Computed properties of Zr2MoB6 (P6/mmm)

The starting structure is a calculated one from the Alexandria database (agm005608050).

How was it computed?
Our DFT code relaxed the cell in r2SCAN, with our DFT code's soft PAW datasets, plane waves to 500 eV, Gaussian smearing of 0.1 eV. That geometry also served for the hybrid HSE06 (our DFT code). A copy was also relaxed with PBEsol (our DFT code) and the machine-learned potential SevenNet-0.

Computing times, on virtual CPUs of a shared AMD EPYC server
Method | k-points | One run
r2SCAN (our DFT code) | 7×7×9 | 18 s on 1 CPU
r2SCAN (VASP) | 7×7×9 | not given
PBEsol (our DFT code) | 7×7×9 | 18 s on 1 CPU
r2SCAN+SOC (our DFT code) | 7×7×9 | 51 s on 1 CPU
HSE06 (our DFT code) | 7×7×9 | 31 s on 4 CPUs
SevenNet-0 | n/a | under 1 s on 1 CPU
PBEsol+DMFT (w2dynamics) | 10×8×8 | not given
One run is the wall time to compute the 9-atom cell from scratch, at fixed geometry with those k-points, plus any analysis of its bands, orbitals and charges, which differs between methods. DMFT's k-points and times are for primitive cells, which can have fewer atoms, and one run covers its bands and all the iterations of its loop.

HSE06 tends to make a metal's bands too wide and its moments too large, so a GGA is often nearer to measurement. The density of states is a broadened average over interpolated bands, and can be 20% or more from the value at the Fermi level itself.

What does the calculation predict?
Property | r2SCAN | HSE06 | PBEsol | SevenNet-0
Formation energy (eV/atom) | −0.789 | n/a | −0.822 | −0.821
Volume per atom (Å³) | 9.75 | n/a | 9.55 | 9.81
Bulk modulus (GPa) | n/a | n/a | 268 | 251
Density of states at E_F (states/eV per atom) | 0.38 | 0.22 | 0.43 | n/a
Shear modulus (GPa) | n/a | n/a | 194 | 98
Debye temperature from elasticity (K) | n/a | n/a | 839 | 606
Highest phonon at Γ (cm⁻¹) | n/a | n/a | 868 | 774

It has no band gap in r2SCAN, and the states at the Fermi level are mainly Mo d and Zr d. It has none in HSE06 either. Dynamical mean-field theory (PBEsol+DMFT in w2dynamics; U = 3.2 eV and J = 0.53 eV on Mo d) describes the paramagnet at 600 K. Such results depend on U and J. The paramagnet is a Fermi liquid. It has a mass enhancement of 1.2 and no large unscreened d moment.

What is known of its stability?
At 0 K, PBEsol finds no imaginary vibration at the zone centre.

Where are the atoms?
data_Zr2MoB6
_symmetry_space_group_name_H-M 'P6/mmm'
_symmetry_Int_Tables_number 191
_cell_length_a 5.362
_cell_length_b 5.362
_cell_length_c 3.524
_cell_angle_alpha 90
_cell_angle_beta 90
_cell_angle_gamma 120
loop_
_atom_site_label
_atom_site_fract_x
_atom_site_fract_y
_atom_site_fract_z
B1 0 0.3283 0.5
Zr1 0.3333 0.6667 0
Mo1 0 0 0